Relaxed structures: Ga8As7Sb

One point defect at a time was put into Ga8As7Sb: As vacancy (site 4 of 7); As vacancy (site 5 of 7); As interstitial. The perfect cell has 48 atoms. Its lattice was held, and the atoms relaxed.

Ga8As7Sb (P3m1), relaxed in r2SCAN+D3(BJ)-ATM:
{"group": "P3m1", "cell": {"a": 4.02, "c": 26.534}, "sites": [["As", "1a", 0, 0, 0.2851], ["As", "1a", 0, 0, 0.5315], ["As", "1a", 0, 0, 0.7779], ["As", "1c", "2/3", "1/3", 0.1619], ["As", "1c", "2/3", "1/3", 0.4083], ["As", "1c", "2/3", "1/3", 0.6547], ["As", "1c", "2/3", "1/3", 0.901], ["Ga", "1a", 0, 0, 0.1313], ["Ga", "1a", 0, 0, 0.3777], ["Ga", "1a", 0, 0, 0.6241], ["Ga", "1a", 0, 0, 0.8705], ["Ga", "1c", "2/3", "1/3", 0.2545], ["Ga", "1c", "2/3", "1/3", 0.5009], ["Ga", "1c", "2/3", "1/3", 0.7473], ["Ga", "1c", "2/3", "1/3", 0.993], ["Sb", "1a", 0, 0, 0.0321]]}

A neutral As vacancy (site 4 of 7) in Ga8As7Sb (P3m1), 48-atom cell, relaxed in r2SCAN:
{"group": "P31m", "cell": {"a": 6.99, "c": 26.636}, "sites": [["As", "1a", 0, 0, 0.2864], ["As", "1a", 0, 0, 0.7762], ["As", "2b", "1/3", "2/3", 0.2899], ["As", "2b", "1/3", "2/3", 0.5315], ["As", "2b", "1/3", "2/3", 0.7732], ["As", "3c", 0, 0.3237, 0.6496], ["As", "3c", 0, 0.3251, 0.414], ["As", "3c", 0, 0.3343, 0.1639], ["As", "3c", 0, 0.3345, 0.8986], ["Ga", "1a", 0, 0, 0.1334], ["Ga", "1a", 0, 0, 0.3789], ["Ga", "1a", 0, 0, 0.6049], ["Ga", "1a", 0, 0, 0.8683], ["Ga", "2b", "1/3", "2/3", 0.1329], ["Ga", "2b", "1/3", "2/3", 0.3848], ["Ga", "2b", "1/3", "2/3", 0.6226], ["Ga", "2b", "1/3", "2/3", 0.8663], ["Ga", "3c", 0, 0.3028, 0.5089], ["Ga", "3c", 0, 0.3277, 0.7425], ["Ga", "3c", 0, 0.3338, 0.9907], ["Ga", "3c", 0, 0.3359, 0.2579], ["Sb", "1a", 0, 0, 0.032], ["Sb", "2b", "1/3", "2/3", 0.0321]]}

A neutral As vacancy (site 4 of 7) in Ga8As7Sb (P3m1), 48-atom cell, relaxed in PBEsol:
{"group": "P31m", "cell": {"a": 6.982, "c": 26.584}, "sites": [["As", "1a", 0, 0, 0.2864], ["As", "1a", 0, 0, 0.776], ["As", "2b", "1/3", "2/3", 0.2911], ["As", "2b", "1/3", "2/3", 0.5311], ["As", "2b", "1/3", "2/3", 0.772], ["As", "3c", 0, 0.3208, 0.6484], ["As", "3c", 0, 0.3236, 0.4152], ["As", "3c", 0, 0.3345, 0.1643], ["As", "3c", 0, 0.3349, 0.8981], ["Ga", "1a", 0, 0, 0.1339], ["Ga", "1a", 0, 0, 0.3789], ["Ga", "1a", 0, 0, 0.6012], ["Ga", "1a", 0, 0, 0.8682], ["Ga", "2b", "1/3", "2/3", 0.1333], ["Ga", "2b", "1/3", "2/3", 0.3863], ["Ga", "2b", "1/3", "2/3", 0.6225], ["Ga", "2b", "1/3", "2/3", 0.8654], ["Ga", "3c", 0, 0.2967, 0.5102], ["Ga", "3c", 0, 0.3265, 0.7415], ["Ga", "3c", 0, 0.3339, 0.9903], ["Ga", "3c", 0, 0.3369, 0.2586], ["Sb", "1a", 0, 0, 0.0323], ["Sb", "2b", "1/3", "2/3", 0.0325]]}

A neutral As vacancy (site 5 of 7) in Ga8As7Sb (P3m1), 48-atom cell, relaxed in r2SCAN:
{"group": "P31m", "cell": {"a": 6.99, "c": 26.636}, "sites": [["As", "1a", 0, 0, 0.163], ["As", "1a", 0, 0, 0.6532], ["As", "1a", 0, 0, 0.9001], ["As", "2b", "1/3", "2/3", 0.1667], ["As", "2b", "1/3", "2/3", 0.4081], ["As", "2b", "1/3", "2/3", 0.6503], ["As", "2b", "1/3", "2/3", 0.9002], ["As", "3c", 0, 0.6656, 0.7757], ["As", "3c", 0, 0.6749, 0.2909], ["As", "3c", 0, 0.6751, 0.5268], ["Ga", "1a", 0, 0, 0.2557], ["Ga", "1a", 0, 0, 0.4842], ["Ga", "1a", 0, 0, 0.7455], ["Ga", "1a", 0, 0, 0.9927], ["Ga", "2b", "1/3", "2/3", 0.2618], ["Ga", "2b", "1/3", "2/3", 0.4993], ["Ga", "2b", "1/3", "2/3", 0.7436], ["Ga", "2b", "1/3", "2/3", 0.9923], ["Ga", "3c", 0, 0.6638, 0.1348], ["Ga", "3c", 0, 0.6662, 0.8686], ["Ga", "3c", 0, 0.672, 0.6198], ["Ga", "3c", 0, 0.6995, 0.3859], ["Sb", "3c", 0, 0.6659, 0.0337]]}

A neutral As vacancy (site 5 of 7) in Ga8As7Sb (P3m1), 48-atom cell, relaxed in PBEsol:
{"group": "P31m", "cell": {"a": 6.982, "c": 26.584}, "sites": [["As", "1a", 0, 0, 0.1631], ["As", "1a", 0, 0, 0.6529], ["As", "1a", 0, 0, 0.9001], ["As", "2b", "1/3", "2/3", 0.168], ["As", "2b", "1/3", "2/3", 0.4077], ["As", "2b", "1/3", "2/3", 0.6492], ["As", "2b", "1/3", "2/3", 0.8999], ["As", "3c", 0, 0.6652, 0.7753], ["As", "3c", 0, 0.6765, 0.2921], ["As", "3c", 0, 0.6779, 0.5256], ["Ga", "1a", 0, 0, 0.2558], ["Ga", "1a", 0, 0, 0.48], ["Ga", "1a", 0, 0, 0.7453], ["Ga", "1a", 0, 0, 0.9929], ["Ga", "2b", "1/3", "2/3", 0.2635], ["Ga", "2b", "1/3", "2/3", 0.4992], ["Ga", "2b", "1/3", "2/3", 0.7428], ["Ga", "2b", "1/3", "2/3", 0.9921], ["Ga", "3c", 0, 0.6628, 0.1355], ["Ga", "3c", 0, 0.6663, 0.8684], ["Ga", "3c", 0, 0.6731, 0.6188], ["Ga", "3c", 0, 0.7051, 0.3875], ["Sb", "3c", 0, 0.6653, 0.0343]]}

A neutral As interstitial in Ga8As7Sb (P3m1), 48-atom cell, relaxed in r2SCAN:
49
Lattice="0 6.9902 0 -6.0537 3.4951 0 0 0 26.6365" pbc="T T T"
Ga 0 4.256 0.132
Ga -3.849 4.525 0.471
Ga -2.201 8.025 0.477
As -6.051 8.088 2.649
As -2.071 1.215 2.883
As -3.974 4.709 2.879
Ga -6.049 10.466 3.481
Ga -1.979 3.536 3.641
Ga -4.067 7.03 3.638
As -6.052 10.455 5.95
As -1.998 3.492 6.057
As -4.053 6.987 6.054
Ga -4.05 4.639 6.782
Ga -2.003 8.134 6.781
Ga -6.052 8.163 6.831
As -4.041 4.656 9.217
As -2.012 8.151 9.216
As -6.053 8.164 9.253
Ga 0 0.009 10.014
Ga -2.024 3.491 10.001
Ga -4.029 6.987 10.002
As -0.001 0.012 12.438
As -2.023 3.496 12.434
As -4.031 6.991 12.435
Ga -2.017 1.168 13.223
Ga -4.038 4.662 13.223
Ga -0.001 4.669 13.193
As -0.001 4.678 15.619
As -2.014 1.167 15.656
As -4.042 4.661 15.655
Ga -2.002 3.509 16.401
Ga -4.054 7.003 16.399
Ga -0.001 6.985 16.461
As -1.989 3.523 18.825
As -4.069 7.017 18.823
As -0.002 0.008 18.908
Ga -2.068 1.2 19.577
Ga -3.991 4.696 19.581
Ga -0.001 4.656 19.726
As -3.992 4.66 21.998
As -2.074 8.155 21.994
As -0.002 4.591 22.217
Ga -0.009 6.979 22.677
Ga -2.079 3.447 22.933
Ga -3.981 6.941 22.945
As -0.002 1.329 24.598
Sb -2.092 3.232 25.65
Sb -3.948 6.732 25.666
Sb -6.051 10.303 26.591

A neutral As interstitial in Ga8As7Sb (P3m1), 48-atom cell, relaxed in PBEsol:
49
Lattice="0 6.9822 0 -6.0468 3.4911 0 0 0 26.5845" pbc="T T T"
Ga -0.001 4.209 0.125
Ga -3.815 4.485 0.501
Ga -2.233 7.976 0.502
As 0 4.591 2.628
As -2.073 1.227 2.896
As -3.973 4.718 2.895
Ga 0 6.961 3.46
Ga -1.974 3.55 3.653
Ga -4.072 7.041 3.653
As -6.046 10.442 5.931
As -1.993 3.491 6.064
As -4.052 6.982 6.064
Ga -4.05 4.632 6.768
Ga -1.996 8.123 6.768
Ga -6.046 8.164 6.835
As -2.008 1.162 9.202
As -4.038 4.653 9.202
As 0.001 4.67 9.253
Ga 0.001 0.017 10.002
Ga -2.023 3.489 9.983
Ga -4.022 6.981 9.983
As 0 0.016 12.425
As -2.022 3.493 12.417
As -4.025 6.984 12.417
Ga -2.015 1.169 13.198
Ga -4.032 4.66 13.198
Ga 0 4.665 13.157
As -2.011 1.169 15.633
As -4.037 4.66 15.633
As 0 4.677 15.585
Ga -1.997 3.51 16.357
Ga -4.051 7.001 16.356
Ga 0 6.978 16.422
As -1.981 3.526 18.788
As -4.067 7.017 18.788
As -0.001 0.01 18.874
Ga -2.06 1.202 19.518
Ga -3.988 4.693 19.518
Ga 0 4.66 19.687
As -3.989 4.662 21.945
As -2.058 8.154 21.944
As 0 4.601 22.181
Ga 0 0.004 22.619
Ga -2.077 3.452 22.863
Ga -3.97 6.943 22.863
As -0.001 1.364 24.559
Sb -2.099 3.161 25.563
Sb -3.949 6.653 25.564
Sb 0 6.783 26.562

A neutral As interstitial in Ga8As7Sb (P3m1), 48-atom cell, relaxed in r2SCAN+D3(BJ)-ATM:
49
Lattice="0 6.9625 0 -6.0297 3.4812 0 0 0 26.5338" pbc="T T T"
Ga 0 4.237 0.126
Ga -3.831 4.513 0.47
Ga -2.192 8.001 0.479
As -6.024 8.061 2.632
As -2.06 1.218 2.875
As -3.955 4.697 2.869
Ga -6.022 10.428 3.461
Ga -1.966 3.53 3.628
Ga -4.05 7.009 3.623
As -6.027 10.416 5.923
As -1.988 3.483 6.035
As -4.036 6.963 6.031
Ga -4.033 4.624 6.753
Ga -6.027 8.136 6.806
Ga -1.992 8.104 6.752
As -2.003 1.156 9.179
As -4.025 4.638 9.18
As -6.028 8.133 9.219
Ga -6.029 3.492 9.976
Ga -2.016 3.477 9.961
Ga -4.012 6.959 9.962
As -0.001 0.011 12.391
As -2.016 3.48 12.386
As -4.015 6.961 12.387
Ga -0.001 4.649 13.139
Ga -2.009 1.162 13.173
Ga -4.022 4.642 13.173
As -2.007 1.158 15.598
As -4.028 4.639 15.597
As -0.003 4.657 15.557
Ga -1.995 3.492 16.338
Ga -4.04 6.972 16.336
Ga -0.002 6.952 16.4
As -0.004 0.004 18.838
As -1.982 3.507 18.754
As -4.057 6.987 18.751
Ga -2.063 1.191 19.5
Ga -3.977 4.674 19.504
Ga -0.003 4.634 19.657
As -3.979 4.638 21.913
As -2.069 8.118 21.908
As -0.004 4.566 22.139
Ga -0.012 6.945 22.591
Ga -2.076 3.428 22.845
Ga -3.964 6.907 22.862
As -0.004 1.329 24.501
Sb -2.088 3.22 25.545
Sb -3.924 6.709 25.567
Sb -6.026 10.263 26.49

A neutral As interstitial in Ga8As7Sb (P3m1), 48-atom cell, relaxed in HSE06:
49
Lattice="0 7.0138 0 -6.0741 3.5069 0 0 0 26.6782" pbc="T T T"
Ga -6.058 7.794 0.122
Ga -3.854 4.566 0.451
Ga -2.185 8.077 0.461
As -6.066 8.129 2.643
As -2.071 1.232 2.876
As -3.981 4.737 2.869
Ga -6.063 10.513 3.467
Ga -1.98 3.559 3.635
Ga -4.076 7.064 3.632
As -6.068 10.504 5.948
As -2.001 3.517 6.06
As -4.061 7.024 6.058
Ga -2.003 1.159 6.781
Ga -4.059 4.667 6.782
Ga -6.068 8.205 6.833
As -2.017 1.169 9.226
As -4.054 4.676 9.227
As -6.073 8.196 9.264
Ga -6.073 3.52 10.026
Ga -2.03 3.507 10.012
Ga -4.042 7.014 10.012
As -0.002 0.01 12.459
As -2.032 3.506 12.456
As -4.047 7.013 12.456
Ga -2.026 1.169 13.244
Ga -4.054 4.676 13.243
Ga -0.003 4.682 13.213
As -0.006 4.686 15.649
As -4.061 4.669 15.686
As -2.026 8.176 15.687
Ga -2.015 3.512 16.431
Ga -4.073 7.017 16.43
Ga -0.006 7 16.492
As -2.005 3.522 18.867
As -4.089 7.027 18.864
As -0.009 7.01 18.948
Ga -4.014 4.697 19.625
Ga -2.082 8.203 19.617
Ga -0.008 4.66 19.763
As -2.097 8.159 22.044
As -4.019 4.651 22.056
As -0.013 4.586 22.262
Ga -0.03 6.981 22.728
Ga -2.09 3.434 22.977
Ga -4.012 6.938 22.998
As -0.003 1.34 24.641
Sb -2.082 3.255 25.693
Sb -3.938 6.773 25.718
Sb -6.055 10.343 26.63
